Computed properties of Ta8Ni3Pt (I4/m)

Ta8Ni3Pt was modelled from Ta2Ni (I4/mcm) by replacing 25% of the Ni by Pt in an ordered pattern, then rearranging the Pt and Ni atoms into a pattern of space group I4/m.

Method
Our DFT code relaxed the cell in r2SCAN, with our DFT code's soft PAW datasets, plane waves to 500 eV, Gaussian smearing of 0.1 eV. That geometry also served for the hybrid HSE06 (our DFT code). A copy was also relaxed with PBEsol (our DFT code) and the machine-learned potential PET-OMat-S.

Computing times, on virtual CPUs of a shared AMD EPYC server
Method | k-points | One run
r2SCAN (our DFT code) | 5×5×5 | 1.8 min on 2 CPUs
r2SCAN (VASP) | 5×5×5 | not given
PBEsol (our DFT code) | 5×5×5 | 2.3 min on 1 CPU
r2SCAN-L (VASP) | 5×5×5 | not given
r2SCAN (our DFT code, second run) | 5×5×5 | 62 s on 2 CPUs
HSE06 (our DFT code) | 5×5×5 | 82 s on 16 CPUs
PET-OMat-S | n/a | under 1 s on 1 CPU
One run is the wall time to compute the 24-atom cell from scratch, at fixed geometry with those k-points, plus any analysis of its bands, orbitals and charges, which differs between methods.

The properties listed below are for a state with no moment on Ni. HSE06 tends to make a metal's bands too wide and its moments too large, so a GGA is often nearer to measurement. The density of states is a broadened average over interpolated bands, and can be 20% or more from the value at the Fermi level itself. The k-mesh alone can make changes of about 3% in the density of states, so its trend here is hardly resolved.

Structure
{"space_group": "I4/m (No. 87)", "abc_angstrom": [8.836, 8.836, 9.836], "angles": [90, 90, 90], "sites": [["Pt", "4e", 0, 0, 0.1303], ["Ni", "4e", 0, 0, 0.3795], ["Ni", "8g", 0, 0.5, 0.1247], ["Ta", "16i", 0.0923, 0.2556, 0.253], ["Ta", "8h", 0.2526, 0.4088, 0], ["Ta", "8h", 0.2596, 0.0925, 0]]}

Stability
At 0 K, PET-OMat-S finds no imaginary vibration at the zone centre. In r2SCAN another ordering, of space group Ibam, lies 10 meV/atom lower.

Properties
Property | r2SCAN | HSE06 | PBEsol | PET-OMat-S
Formation energy (eV/atom) | −0.303 | n/a | −0.294 | −0.282
Volume per atom (Å³) | 16.00 | n/a | 15.75 | 16.18
Bulk modulus (GPa) | n/a | n/a | n/a | 212
Density of states within 0.4 eV of E_F (states/eV per atom) | 0.80 | 0.63 | 0.87 | n/a

It has no band gap in r2SCAN. It has none in HSE06 either.